Relaxed structures: LiInTe2

One point defect at a time was put into LiInTe2: In vacancy; Li-on-In antisite. The perfect cell has 36 atoms. Its lattice was held, and the atoms relaxed.

A neutral In vacancy in LiInTe2 (P3m1), 36-atom cell, spin-polarized, relaxed in PBE (GPAW):
35
Lattice="0 7.9182 7.4717 -6.8574 3.9591 -7.4717 -6.8574 -3.9591 7.4717" pbc="T T T"
Te -9.249 2.578 -4.682
Te -4.67 2.577 -4.666
Te -6.96 6.544 -4.666
Li -4.509 2.996 -1.771
Li -6.517 6.474 -1.771
Te -2.448 1.345 -0.822
Te -6.678 1.545 -0.815
Li -9.166 2.626 -0.794
Te -8.859 5.321 -0.815
Te -6.916 9.084 -0.822
Te -11.508 1.274 -0.692
Te -4.765 2.591 2.715
Te -6.996 6.455 2.715
Te -2.442 6.508 2.72
Te -6.933 -1.319 2.819
Te -11.466 6.532 2.819
Te -9.522 2.42 3.492
In -2.417 1.361 3.94
In -6.887 9.104 3.94
In -4.736 5.184 4.041
In -6.882 1.286 4.214
In -9.185 5.275 4.214
Te -10.716 1.731 5.881
Te -4.601 5.261 6.76
Te -6.606 1.27 6.923
Te -9.06 5.521 6.923
Li -4.298 2.625 7.346
Li -2.279 6.602 7.261
Li -6.733 6.843 7.346
Li -7.004 -1.364 7.422
Li -8.772 2.853 7.407
Li -11.54 6.494 7.422
In -7.011 1.254 11.388
In -9.277 5.179 11.388
In -4.685 5.213 11.522

A neutral Li-on-In antisite in LiInTe2 (P3m1), 36-atom cell, spin-polarized, relaxed in PBE (GPAW):
{"group": "R3m", "cell": {"a": 13.715, "c": 22.415}, "sites": [["In", "3a", 0, 0, 0.287], ["In", "3a", 0, 0, 0.6212], ["In", "18c", 0.003, 0.3411, 0.6186], ["Li", "3a", 0, 0, 0.9446], ["Li", "9b", 0.1077, 0.2154, 0.1042], ["Li", "9b", 0.1079, 0.5539, 0.4348], ["Li", "9b", 0.111, 0.2221, 0.4341], ["Te", "3a", 0, 0, 0.0635], ["Te", "3a", 0, 0, 0.4085], ["Te", "3a", 0, 0, 0.7428], ["Te", "9b", 0.1104, 0.5552, 0.2319], ["Te", "9b", 0.1105, 0.5552, 0.562], ["Te", "9b", 0.1106, 0.5553, 0.8991], ["Te", "18c", 0.0004, 0.3309, 0.0737]]}
